Relaxed structures: In3GaSe2S2

In In3GaSe2S2, one Se atom in 8 (next to 3 In) was replaced by Cl or Te. All runs used one cell of 32 atoms, in which the atoms and the lattice relaxed.

Cl substituting for Se (next to 3 In) in In3GaSe2S2 (R3m), 1 in 8, spin-polarized, relaxed in PBE+D3(BJ) (VASP):
{"group": "R3m", "cell": {"a": 7.757, "c": 48.77}, "sites": [["Cl", "3a", 0, 0, 0.8039], ["Ga", "3a", 0, 0, 0.0003], ["Ga", "9b", 0.1668, 0.3335, 0.3336], ["In", "3a", 0, 0, 0.0541], ["In", "3a", 0, 0, 0.5008], ["In", "3a", 0, 0, 0.5581], ["In", "9b", 0.1667, 0.3334, 0.3875], ["In", "9b", 0.169, 0.3381, 0.8919], ["In", "9b", 0.1703, 0.3407, 0.8346], ["S", "3a", 0, 0, 0.412], ["S", "3a", 0, 0, 0.9152], ["S", "9b", 0.1668, 0.3336, 0.7452], ["S", "9b", 0.1684, 0.3369, 0.2497], ["Se", "3a", 0, 0, 0.3105], ["Se", "9b", 0.1668, 0.3335, 0.6437], ["Se", "9b", 0.1671, 0.3341, 0.139]]}

Te substituting for Se (next to 3 In) in In3GaSe2S2 (R3m), 1 in 8, relaxed in PBE+D3(BJ) (VASP):
{"group": "R3m", "cell": {"a": 7.811, "c": 48.751}, "sites": [["Ga", "3a", 0, 0, 0.0005], ["Ga", "9b", 0.1669, 0.3337, 0.3334], ["In", "3a", 0, 0, 0.4415], ["In", "3a", 0, 0, 0.4988], ["In", "3a", 0, 0, 0.9467], ["In", "9b", 0.0006, 0.5003, 0.441], ["In", "9b", 0.0024, 0.5012, 0.4982], ["In", "9b", 0.1672, 0.3344, 0.2795], ["S", "3a", 0, 0, 0.0837], ["S", "3a", 0, 0, 0.5884], ["S", "9b", 0.0009, 0.5005, 0.0836], ["S", "9b", 0.0015, 0.5007, 0.589], ["Se", "3a", 0, 0, 0.6898], ["Se", "9b", 0.1671, 0.3341, 0.0231], ["Se", "9b", 0.1673, 0.3345, 0.5261], ["Te", "3a", 0, 0, 0.198]]}
